Relaxed structures: Sr3Ru2O7

In Sr3Ru2O7, every Ru atom was replaced by Zr or Mo. Each began in the structure of Sr3Ru2O7, and the atoms and the lattice relaxed within its symmetry.

Sr3Mo2O7 (I4/mmm), unstable to distortion according to a learned potential, relaxed in PBE (Quantum ESPRESSO):
{"group": "I4/mmm", "cell": {"a": 3.993, "c": 20.594}, "sites": [["Mo", "4e", 0, 0, 0.0962], ["O", "2a", 0, 0, 0], ["O", "4e", 0, 0, 0.196], ["O", "8g", 0, 0.5, 0.0963], ["Sr", "2b", 0, 0, 0.5], ["Sr", "4e", 0, 0, 0.3144]]}

Sr3Zr2O7 (I4/mmm), held on the lattice of Sr3Ru2O7, relaxed in PBE (Quantum ESPRESSO):
{"group": "I4/mmm", "cell": {"a": 3.97, "c": 20.437}, "sites": [["O", "2a", 0, 0, 0], ["O", "4e", 0, 0, 0.2015], ["O", "8g", 0, 0.5, 0.0972], ["Sr", "2b", 0, 0, 0.5], ["Sr", "4e", 0, 0, 0.3136], ["Zr", "4e", 0, 0, 0.1007]]}
